Relaxed structures: LiSbS2

The crystal structure of LiSbS2 was changed from P3m1 to I41/amd, C2/c or P4/mmm. The composition was held, and the atoms and the lattice relaxed within each structure's symmetry.

LiSbS2 (P3m1), unstable to distortion according to a learned potential, relaxed in PBEsol (ABINIT):
{"group": "P3m1", "cell": {"a": 4.552, "c": 5.495}, "sites": [["Li", "1a", 0, 0, 0.4433], ["S", "1a", 0, 0, 0.918], ["S", "1c", "2/3", "1/3", 0.4139], ["Sb", "1c", "2/3", "1/3", 0.9765]]}

LiSbS2 (P3m1), unstable to distortion according to a learned potential, relaxed in WC (GPAW):
{"group": "P3m1", "cell": {"a": 4.554, "c": 5.493}, "sites": [["Li", "1a", 0, 0, 0.4415], ["S", "1a", 0, 0, 0.9188], ["S", "1c", "2/3", "1/3", 0.4145], ["Sb", "1c", "2/3", "1/3", 0.977]]}

LiSbS2 (I41/amd), unstable to distortion according to a learned potential, relaxed in r2SCAN (VASP) (doubtful):
{"group": "I4_1/amd", "origin": 2, "cell": {"a": 5.411, "c": 10.972}, "sites": [["Li", "4b", 0, 0.25, 0.375], ["S", "8e", 0, 0.25, 0.1231], ["Sb", "4a", 0, 0.25, 0.875]]}

LiSbS2 (I41/amd), unstable to distortion according to a learned potential, relaxed in WC (GPAW):
{"group": "I4_1/amd", "origin": 2, "cell": {"a": 5.381, "c": 10.88}, "sites": [["Li", "4b", 0, 0.25, 0.375], ["S", "8e", 0, 0.25, 0.1239], ["Sb", "4a", 0, 0.25, 0.875]]}

LiSbS2 (C2/c), relaxed in r2SCAN (VASP) (doubtful):
{"group": "C2/c", "cell": {"a": 7.883, "b": 7.905, "c": 6.701, "beta": 125.69}, "sites": [["Li", "4e", 0, 0.1243, 0.75], ["S", "8f", 0.2318, 0.1499, 0.2432], ["Sb", "4e", 0, 0.3571, 0.25]]}

LiSbS2 (C2/c), relaxed in WC (GPAW):
{"group": "C2/c", "cell": {"a": 7.613, "b": 7.625, "c": 6.661, "beta": 124.8}, "sites": [["Li", "4e", 0, 0.1245, 0.75], ["S", "8f", 0.2455, 0.1343, 0.2496], ["Sb", "4e", 0, 0.3663, 0.25]]}

LiSbS2 (P4/mmm), unstable to distortion according to a learned potential, relaxed in WC (GPAW):
{"group": "P4/mmm", "cell": {"a": 3.855, "c": 5.252}, "sites": [["Li", "1d", 0.5, 0.5, 0.5], ["S", "1b", 0, 0, 0.5], ["S", "1c", 0.5, 0.5, 0], ["Sb", "1a", 0, 0, 0]]}
